Trigonal CoAl3 from first principles

This crystal was derived from CuAl3 (P-3m1; itself made from Al by substitution) by replacing Cu by Co.

Quantum ESPRESSO relaxed the cell in PBE, with GBRV 1.5 ultrasoft PBE pseudopotentials, cutoffs of 45 Ry for the orbitals and 360 Ry for the density, and Gaussian smearing of 0.1 eV. A copy was also relaxed with the machine-learned potential MACE-MPA-0 and r2SCAN (GPAW).

Computing times, on virtual CPUs of a shared server
Method | k-points | One run
PBE (Quantum ESPRESSO) | 14×14×4 | 2.5 min on 2 CPUs
r2SCAN (GPAW) | 14×14×4 | not given
MACE-MPA-0 | n/a | under 1 s on 1 CPU
One run is the wall time to compute the 4-atom cell from scratch, at fixed geometry with those k-points, plus any analysis of its bands, orbitals and charges, which differs between methods.

The plasma energy is the unscreened one, from the bands' slopes on the Fermi surface, which was sampled on a fine grid of its own, and not on the k-mesh. It is not the plasmon's energy, which is shifted by transitions between bands. Among metals that have been measured, Drude fits to optical data mostly come within 10% of such values for simple and noble metals. They are up to about 40% lower for transition metals and their compounds, and lower still for strongly correlated ones. The mean over directions is a root mean square. Bulk CoAl3 was computed with parallel spins. At its relaxed geometry under PBE, the lower of two antiparallel starts ends within 15 meV per magnetic atom, so the true order is left open.

Trigonal, P-3m1 (No. 164), with a = 2.828 Å, c = 8.286 Å
Al 2d (1/3, 2/3, 0.220), 1b (0, 0, 1/2)
Co 1a (0, 0, 0)

Method | Formation energy (eV/atom) | Spin moment per atom (μB) | Volume per atom (Å³) | Drude plasma energy (mean over directions), in eV
PBE | −0.127 | 0.13 | 14.34 | 5.96
MACE-MPA-0 | −0.174 | n/a | 14.05 | n/a
r2SCAN | −0.101 | 0.21 | 14.01 | n/a

It has no band gap in PBE. The force field EAM has no result, as it relaxes the crystal to another structure.

At 0 K, PBE in the program VASP finds no imaginary vibration at the zone centre.